Relaxed structures: IrCoCuAl

Films of IrCoCuAl with (110) faces were cut to different thicknesses. Each has the bulk's composition, and bare surfaces. The in-plane lattice was held at the bulk's, and all atoms relaxed.

IrCoCuAl (F-43m), spin-polarized, relaxed in r2SCAN:
{"group": "F-43m", "cell": {"a": 5.864}, "sites": [["Al", "4d", 0.25, 0.25, 0.75], ["Co", "4a", 0, 0, 0], ["Cu", "4c", 0.25, 0.25, 0.25], ["Ir", "4b", 0, 0, 0.5]]}

The (110) surface of IrCoCuAl (F-43m), 4.1 Å film, spin-polarized, relaxed in r2SCAN:
8
Lattice="5.8641 0 0 0 4.1465 0 0 0 15.052" pbc="T T F"
Al 1.335 0 6.291
Cu 4.49 0 6.267
Co 2.949 2.073 6.555
Ir 0.021 2.073 6.784
Ir 2.953 0 8.268
Co 0.017 0 8.497
Cu 1.558 2.073 8.785
Al 4.267 2.073 8.761

The (110) surface of IrCoCuAl (F-43m), 4.1 Å film, spin-polarized, relaxed in PBEsol:
8
Lattice="5.804 0 0 0 4.104 0 0 0 15.052" pbc="T T F"
Al 1.427 0 6.254
Cu 4.347 0 6.259
Ir 5.788 2.052 6.739
Co 2.948 2.052 6.765
Co 0.046 0 8.287
Ir 2.886 0 8.313
Cu 1.445 2.052 8.793
Al 4.329 2.052 8.798

The (110) surface of IrCoCuAl (F-43m), 6.2 Å film, spin-polarized, relaxed in r2SCAN:
12
Lattice="5.8641 0 0 0 4.1465 0 0 0 17.104" pbc="T T F"
Cu 4.367 0 6.401
Al 1.407 0 6.477
Ir 5.847 2.073 6.48
Co 2.958 2.073 6.647
Co 0.028 0 8.552
Ir 2.973 0 8.552
Cu 1.425 2.073 8.552
Al 4.531 2.073 8.552
Co 2.958 2.073 10.457
Al 1.407 0 10.627
Ir 5.847 2.073 10.624
Cu 4.367 0 10.703

The (110) surface of IrCoCuAl (F-43m), 6.2 Å film, spin-polarized, relaxed in PBEsol:
12
Lattice="5.804 0 0 0 4.104 0 0 0 17.104" pbc="T T F"
Cu 4.31 0 6.406
Al 1.435 0 6.466
Ir 5.777 2.052 6.535
Co 2.943 2.052 6.656
Co 0.006 0 8.552
Ir 2.937 0 8.552
Cu 1.432 2.052 8.552
Al 4.423 2.052 8.552
Co 2.943 2.052 10.448
Al 1.435 0 10.638
Ir 5.777 2.052 10.569
Cu 4.31 0 10.698

The (110) surface of IrCoCuAl (F-43m), 8.2 Å film, spin-polarized, relaxed in r2SCAN:
16
Lattice="5.8641 0 0 0 4.1465 0 0 0 19.1561" pbc="T T F"
Cu 4.415 0 6.251
Al 1.29 0 6.379
Ir 5.811 2.073 6.576
Co 3.035 2.073 6.683
Ir 2.954 0 8.315
Co 0.015 0 8.538
Cu 1.437 2.073 8.639
Al 4.499 2.073 8.71
Al 1.567 0 10.446
Cu 4.369 0 10.517
Co 2.947 2.073 10.618
Ir 0.022 2.073 10.841
Co 0.103 0 12.473
Ir 2.879 0 12.58
Al 4.222 2.073 12.777
Cu 1.483 2.073 12.905

The (110) surface of IrCoCuAl (F-43m), 8.2 Å film, spin-polarized, relaxed in PBEsol:
16
Lattice="5.804 0 0 0 4.104 0 0 0 19.1561" pbc="T T F"
Cu 4.334 0 6.236
Al 1.375 0 6.353
Ir 5.727 2.052 6.646
Co 2.991 2.052 6.722
Ir 2.953 0 8.347
Co 5.787 0 8.432
Cu 1.445 2.052 8.647
Al 4.408 2.052 8.768
Al 1.506 0 10.388
Cu 4.347 0 10.509
Co 2.885 2.052 10.724
Ir 0.051 2.052 10.809
Co 0.089 0 12.434
Ir 2.825 0 12.51
Al 4.277 2.052 12.803
Cu 1.432 2.052 12.92
